Crystal record: Ni3Pt5Pd6Al2 (C2)

This crystal was modelled from Pt4Pd3Al (I4/mmm) by replacing 37.5% of the Pt by Ni in an ordered pattern.

Structure relaxed by r2SCAN in a DFT program. Also run on that structure: the hybrid HSE06. Relaxed separately: PBEsol.

Computing times, on virtual CPUs of a shared AMD EPYC server
Method | k-points | One run
r2SCAN | 5×6×6 | 2.7 min on 6 CPUs
PBEsol | 5×6×6 | 3.4 min on 4 CPUs
HSE06 | 5×6×6 | 7.5 min on 16 CPUs
HSEsol | 5×6×6 | 9.1 min on 16 CPUs
PBEsol+DMFT (w2dynamics) | 8×6×8 | not given
One run is the wall time to compute the 16-atom cell from scratch, at fixed geometry with those k-points, plus any analysis of its bands, orbitals and charges, which differs between methods. DMFT's k-points and times are for primitive cells, which can have fewer atoms, and one run covers its bands and all the iterations of its loop.

r2SCAN tends to overstate a metal's moments. HSE06 tends to make a metal's bands too wide and its moments too large, so a GGA is often nearer to measurement. The density of states is a broadened average over interpolated bands, and can be 20% or more from the value at the Fermi level itself. The spins were started parallel, and another order may lie lower.

The crystal is monoclinic (C2). Its primitive cell in fractional coordinates:
a, b, c = 5.408, 5.396, 8.191 Å; α, β, γ = 109.23°, 90.43°, 88.69°
Al 0.0016 0.4976 0.0003
Al 0.4984 0.0027 0.0003
Pd 0.9896 0.9917 0.0044
Pd 0.5104 0.5127 0.0044
Pd 0.0007 0.246 0.4904
Pd 0.4993 0.7444 0.4904
Pd 0.5022 0.2538 0.5022
Pd 0.9978 0.7483 0.5022
Ni 0.75 0.3738 0.2475
Ni 0.25 0.8733 0.2465
Ni 0.75 0.6262 0.7524
Pt 0.75 0.1279 0.7558
Pt 0.25 0.6277 0.7554
Pt 0.75 0.873 0.2459
Pt 0.25 0.3694 0.2388
Pt 0.25 0.1316 0.7632

Property | r2SCAN | HSE06 | PBEsol
Formation energy (eV/atom) | −0.338 | n/a | −0.320
Spin moment per atom (μB) | 0.28 | 0.31 | 0.17
Volume per atom (Å³) | 14.10 | n/a | 13.82
Density of states within 0.4 eV of E_F (states/eV per atom) | 0.78 | 0.36 | 1.08

It has no band gap in r2SCAN, and the states at the Fermi level are mainly Pd d, Ni d and Pt d. It has none in HSE06 or HSEsol either. With 7×7×7 k-points in place of 5×6×6, r2SCAN gives a spin moment per atom of 0.25 μB. Dynamical mean-field theory (PBEsol+DMFT in w2dynamics; U = 8.5 eV and J = 0.93 eV on Ni d; U = 5.1 eV and J = 0.7 eV on Pd d) describes the paramagnet at 600 K. Such results depend on U and J. The paramagnet is a Fermi liquid. It has a mass enhancement of 1.6 and no large unscreened d moment.

Its r2SCAN energy of mixing from Pt4Pd3Al and Ni4Pd3Al in the I4/mmm structure is −25 meV/atom.